Relaxed structures: K3NbO8

In K3NbO8, one O atom in 16 (3-fold site) was replaced by N or Cl. All runs used one cell of 24 atoms, in which the atoms and the lattice relaxed.

K3NbO8 (I-42m), relaxed in r2SCAN:
{"group": "I-42m", "cell": {"a": 6.815, "c": 7.752}, "sites": [["K", "2b", 0, 0, 0.5], ["K", "4d", 0, 0.5, 0.25], ["Nb", "2a", 0, 0, 0], ["O", "8i", 0.1402, 0.1402, 0.8092], ["O", "8i", 0.2127, 0.2127, 0.9781]]}

N substituting for O (3-fold site) in K3NbO8 (I-42m), 1 in 16, spin-polarized, relaxed in r2SCAN:
24
Lattice="-6.8354 0.0735 -0.0034 0.0735 -6.8354 0.0034 0.0037 -0.0037 7.7985" pbc="T T T"
K -3.384 -3.378 0.005
O -1.39 -5.372 0.143
O -5.395 -1.367 0.102
O -5.878 -0.884 1.42
O -0.896 -5.866 1.453
K -6.745 -3.354 2.06
K -3.408 -0.017 2.06
O -4.301 -4.392 2.385
O -2.37 -2.461 2.385
O -4.829 -4.82 3.705
O -1.942 -1.933 3.705
K 0.054 -6.816 3.881
Nb -3.347 -3.415 3.862
O -1.875 -4.887 4.076
N -4.828 -1.934 4.118
O -4.362 -2.4 5.313
O -2.408 -4.353 5.357
K -3.351 -6.755 6.014
K -0.007 -3.411 6.014
O -5.823 -5.786 6.285
O -0.976 -0.939 6.285
O -5.328 -5.298 7.596
O -1.464 -1.434 7.596
Nb 0.064 -6.826 7.768

N substituting for O (3-fold site) in K3NbO8 (I-42m), 1 in 16, spin-polarized, relaxed in PBEsol:
24
Lattice="-6.8048 0.09 0.0045 0.09 -6.8048 -0.0045 -0.0052 0.0052 7.8489" pbc="T T T"
K -3.364 -3.351 0.029
O -1.369 -5.346 0.125
O -5.369 -1.346 0.075
O -0.88 -5.835 1.43
O -5.836 -0.879 1.399
K -6.713 -3.321 2.165
K -3.394 -0.002 2.165
O -4.283 -4.362 2.395
O -2.353 -2.432 2.395
O -4.807 -4.786 3.709
O -1.928 -1.907 3.709
K 0.072 -6.787 3.911
Nb -3.327 -3.388 3.873
O -1.856 -4.859 4.064
N -4.801 -1.914 4.137
O -2.375 -4.339 5.349
O -4.346 -2.369 5.332
K -3.334 -6.705 6.12
K -0.01 -3.381 6.12
O -5.791 -5.726 6.317
O -0.989 -0.924 6.317
O -5.294 -5.245 7.622
O -1.47 -1.421 7.622
Nb 0.071 -6.786 7.796
